Crystal record: Nb2WMoCo8 (P3m1)

Nb2WMoCo8 was modelled from Ta2WMoCo8 (P3m1; itself made from TaMoCo4 by substitution) by replacing Ta by Nb.

The geometry is from r2SCAN (500 eV cutoff) under symmetry constraints. Values from the hybrid HSE06 and PBEsol follow a separate relaxation.

Computing times, on virtual CPUs of a shared AMD EPYC server
Method | k-points | One run
r2SCAN | 8×8×5 | 1.8 min on 1 CPU
PBEsol | 8×8×5 | 59 s on 1 CPU
r2SCAN+rVV10 | 8×8×5 | 69 s on 1 CPU
HSE06 | 8×8×5 | 2.2 min on 12 CPUs
HSE12 | 8×8×5 | 97 s on 12 CPUs
PBEsol+DMFT (w2dynamics) | 8×8×4 | not given
One run is the wall time to compute the 12-atom cell from scratch, at fixed geometry with those k-points, plus any analysis of its bands, orbitals and charges, which differs between methods. DMFT's k-points and times are for primitive cells, which can have fewer atoms, and one run covers its bands and all the iterations of its loop.

The properties listed below are for a state with no moment on Co. HSE06 tends to make a metal's bands too wide and its moments too large, so a GGA is often nearer to measurement. The density of states is a broadened average over interpolated bands, and can be 20% or more from the value at the Fermi level itself. A review of the runs doubts the bulk modulus, shear modulus, volume per atom, density of states and formation energy from r2SCAN, r2SCAN+rVV10, HSE06 and HSE12, as a missing or small moment may come from starting with too little spin, or none.

data_Nb2WMoCo8
_symmetry_space_group_name_H-M 'P3m1'
_symmetry_Int_Tables_number 156
_cell_length_a 4.67
_cell_length_b 4.67
_cell_length_c 7.659
_cell_angle_alpha 90
_cell_angle_beta 90
_cell_angle_gamma 120
loop_
_atom_site_label
_atom_site_fract_x
_atom_site_fract_y
_atom_site_fract_z
Co1 0 0 0.4999
Co2 0 0 0
Co3 0.3355 0.1678 0.2523
Co4 0.1677 0.3355 0.7479
Mo1 0.6667 0.3333 0.5562
Nb1 0.6667 0.3333 0.9208
Nb2 0.3333 0.6667 0.078
W1 0.3333 0.6667 0.4447

Property | Method and value
Formation energy (eV/atom) | r2SCAN gives 0.095, HSE06 gives 0.529, PBEsol gives −0.117
Volume per atom (Å³) | r2SCAN gives 12.05, HSE06 gives 11.94, PBEsol gives 11.91
Bulk modulus (GPa) | r2SCAN gives 275, PBEsol gives 281
Density of states within 0.4 eV of E_F (states/eV per atom) | r2SCAN gives 1.45, HSE06 gives 0.84, PBEsol gives 1.51
Shear modulus (GPa) | r2SCAN gives 122, PBEsol gives 124

It has no band gap in r2SCAN, and the states at the Fermi level are mainly Co d. It has none in HSE06 or HSE12 either. The machine-learned potential SevenNet-l3i5 disagrees on the shear modulus, giving 77 GPa. Dynamical mean-field theory (PBEsol+DMFT in w2dynamics; U = 7.3 eV and J = 0.88 eV on Co d; U = 3.2 eV and J = 0.53 eV on Mo d; U = 3 eV and J = 0.48 eV on Nb d) describes the paramagnet at 600 K. Such results depend on U and J. The paramagnet is a Fermi liquid. It has a mass enhancement of 1.4 and no large unscreened d moment.

At 0 K, PBEsol finds no imaginary vibration at the zone centre. In r2SCAN it is unstable against its elements.